K2GdNb5O15 (Cmmm)

The starting structure is that of K2YNb5O15 (Cmmm), with Y replaced by Gd.

Method
VASP relaxed the atoms and the lattice in PBE+U, with PBE PAW potentials (O, K_sv, Nb_pv, Gd), a 520 eV cutoff, Gaussian smearing of 0.05 eV, U = 6 eV on Gd f and 3×3×6 k-points along the computed cell's own vectors. The spins are collinear and spin–orbit coupling is left out, so no moment has an orbital part. An atom's moment is the part within a sphere round it, so the atoms' moments needn't add up to the cell's.

Computing times, on virtual CPUs of a shared Intel Xeon server
Method | k-points | Work | Runs | Total CPU time
PBE+U (VASP) | 3×3×6 | 1 cell of 23 atoms, relaxed | 2 | 72 min
A total includes any relaxation, mostly from another method's geometry, and further runs for band edges, spin states, other properties or references, whose cells and meshes can differ.

A machine-learned potential finds that the relaxed structure, once disturbed, distorts and gains about 8 meV per atom or more. The PBE+U formation energy is against the pure elements, each relaxed by the same method. It includes the fitted corrections of Wang et al. (2021) that the Materials Project uses: −0.687 eV for each O. In a test on known compounds, such values lay typically 0.05 eV per atom from measured enthalpies, and over 0.18 in one case of ten. It doesn't show whether the crystal is stable against other compounds.

Structure
The crystal is orthorhombic, Cmmm (No. 65), with a = 10.497 Å, b = 15.514 Å, c = 3.982 Å. These and the sites are of the conventional cell, and the computed one has 23 atoms.

Element | Site | Position | Spin moment in PBE+U (μB)
O | 4h | 0.1299, 0, 1/2 | −0.01
O | 4j | 0, 0.1596, 1/2 | 0.00
O | 8q | 0.3654, 0.0924, 1/2 | 0.00
O | 8p | 0.1655, 0.1175, 0 | 0.00
O | 4f | 1/4, 1/4, 1/2 | 0.00
O | 2b | 0, 1/2, 0 | 0.00
K | 4i | 0, 0.2996, 0 | 0.00
Nb | 8q | 0.1896, 0.1297, 1/2 | 0.00
Nb | 2c | 0, 1/2, 1/2 | 0.00
Gd | 2a | 0, 0, 0 | 6.84

Results
Net spin moment of the 23-atom cell: PBE+U gives 7.00 μB
Formation energy: PBE+U gives −3.086 eV/atom
Volume: PBE+U gives 14.10 Å³ per atom

In PBE+U the state given has parallel spins, and a gap at the computed k-points. Its spins started with sizes of 0.6 μB on Nb and 7 μB on Gd. The crystal was relaxed from a start with parallel spins. No other order was tried, so the true one is left open. The relaxation kept the symmetry of the atoms and their starting spins. Any distortions of under 0.02 Å were then averaged out.